Relaxed structures: HfCuGaAl

In HfCuGaAl, every Hf atom was replaced by Ti, Zr or Ta. Each began in the structure of HfCuGaAl, and the atoms and the lattice relaxed within its symmetry.

HfCuGaAl (Pmmm), relaxed in N12 (VASP):
{"group": "Pmmm", "cell": {"a": 3.891, "b": 3.93, "c": 4.057}, "sites": [["Al", "1g", 0, 0.5, 0.5], ["Cu", "1d", 0.5, 0, 0.5], ["Ga", "1f", 0.5, 0.5, 0], ["Hf", "1a", 0, 0, 0]]}

HfCuGaAl (Pmmm), relaxed in LDA (GPAW):
{"group": "Pmmm", "cell": {"a": 3.876, "b": 3.893, "c": 4.007}, "sites": [["Al", "1g", 0, 0.5, 0.5], ["Cu", "1d", 0.5, 0, 0.5], ["Ga", "1f", 0.5, 0.5, 0], ["Hf", "1a", 0, 0, 0]]}

HfCuGaAl (Pmmm), relaxed in HSE12s (our DFT code):
{"group": "Pmmm", "cell": {"a": 3.943, "b": 3.988, "c": 4.094}, "sites": [["Al", "1g", 0, 0.5, 0.5], ["Cu", "1d", 0.5, 0, 0.5], ["Ga", "1f", 0.5, 0.5, 0], ["Hf", "1a", 0, 0, 0]]}

TiCuGaAl (Pmmm), relaxed in LDA (GPAW):
{"group": "Pmmm", "cell": {"a": 3.7, "b": 3.8, "c": 3.911}, "sites": [["Al", "1d", 0.5, 0, 0.5], ["Cu", "1g", 0, 0.5, 0.5], ["Ga", "1f", 0.5, 0.5, 0], ["Ti", "1a", 0, 0, 0]]}

TiCuGaAl (Pmmm), relaxed in HSE12s (our DFT code):
{"group": "Pmmm", "cell": {"a": 3.779, "b": 3.857, "c": 3.986}, "sites": [["Al", "1d", 0.5, 0, 0.5], ["Cu", "1g", 0, 0.5, 0.5], ["Ga", "1f", 0.5, 0.5, 0], ["Ti", "1a", 0, 0, 0]]}

TiCuGaAl (Pmmm), relaxed in HSE06 (our DFT code):
{"group": "Pmmm", "cell": {"a": 3.78, "b": 3.857, "c": 3.974}, "sites": [["Al", "1d", 0.5, 0, 0.5], ["Cu", "1g", 0, 0.5, 0.5], ["Ga", "1f", 0.5, 0.5, 0], ["Ti", "1a", 0, 0, 0]]}

ZrCuGaAl (Pmmm), relaxed in HSE12s (our DFT code):
{"group": "Pmmm", "cell": {"a": 3.977, "b": 3.992, "c": 4.116}, "sites": [["Al", "1g", 0, 0.5, 0.5], ["Cu", "1d", 0.5, 0, 0.5], ["Ga", "1f", 0.5, 0.5, 0], ["Zr", "1a", 0, 0, 0]]}

ZrCuGaAl (Pmmm), relaxed in HSE06 (our DFT code):
{"group": "Pmmm", "cell": {"a": 3.974, "b": 3.986, "c": 4.105}, "sites": [["Al", "1g", 0, 0.5, 0.5], ["Cu", "1d", 0.5, 0, 0.5], ["Ga", "1f", 0.5, 0.5, 0], ["Zr", "1a", 0, 0, 0]]}

TaCuGaAl (Pmmm), relaxed in N12 (VASP):
{"group": "Pmmm", "cell": {"a": 3.779, "b": 3.854, "c": 3.969}, "sites": [["Al", "1d", 0.5, 0, 0.5], ["Cu", "1g", 0, 0.5, 0.5], ["Ga", "1f", 0.5, 0.5, 0], ["Ta", "1a", 0, 0, 0]]}

TaCuGaAl (Pmmm), relaxed in LDA (GPAW):
{"group": "Pmmm", "cell": {"a": 3.744, "b": 3.846, "c": 3.923}, "sites": [["Al", "1d", 0.5, 0, 0.5], ["Cu", "1g", 0, 0.5, 0.5], ["Ga", "1f", 0.5, 0.5, 0], ["Ta", "1a", 0, 0, 0]]}

TaCuGaAl (Pmmm), relaxed in HSE12s (our DFT code):
{"group": "Pmmm", "cell": {"a": 3.788, "b": 3.927, "c": 3.964}, "sites": [["Al", "1d", 0.5, 0, 0.5], ["Cu", "1g", 0, 0.5, 0.5], ["Ga", "1f", 0.5, 0.5, 0], ["Ta", "1a", 0, 0, 0]]}

TaCuGaAl (Pmmm), relaxed in HSE06 (our DFT code):
{"group": "Pmmm", "cell": {"a": 3.79, "b": 3.921, "c": 3.964}, "sites": [["Al", "1d", 0.5, 0, 0.5], ["Cu", "1g", 0, 0.5, 0.5], ["Ga", "1f", 0.5, 0.5, 0], ["Ta", "1a", 0, 0, 0]]}

TiCuGaAl (Pmmm), held on the lattice of HfCuGaAl, relaxed in LDA (GPAW):
{"group": "Pmmm", "cell": {"a": 3.876, "b": 3.893, "c": 4.007}, "sites": [["Al", "1g", 0, 0.5, 0.5], ["Cu", "1d", 0.5, 0, 0.5], ["Ga", "1f", 0.5, 0.5, 0], ["Ti", "1a", 0, 0, 0]]}

TiCuGaAl (Pmmm), held on the lattice of HfCuGaAl, relaxed in HSE12s (our DFT code):
{"group": "Pmmm", "cell": {"a": 3.943, "b": 3.988, "c": 4.094}, "sites": [["Al", "1g", 0, 0.5, 0.5], ["Cu", "1d", 0.5, 0, 0.5], ["Ga", "1f", 0.5, 0.5, 0], ["Ti", "1a", 0, 0, 0]]}

TiCuGaAl (Pmmm), held on the lattice of HfCuGaAl, relaxed in HSE06 (our DFT code):
{"group": "Pmmm", "cell": {"a": 3.94, "b": 3.981, "c": 4.081}, "sites": [["Al", "1g", 0, 0.5, 0.5], ["Cu", "1d", 0.5, 0, 0.5], ["Ga", "1f", 0.5, 0.5, 0], ["Ti", "1a", 0, 0, 0]]}
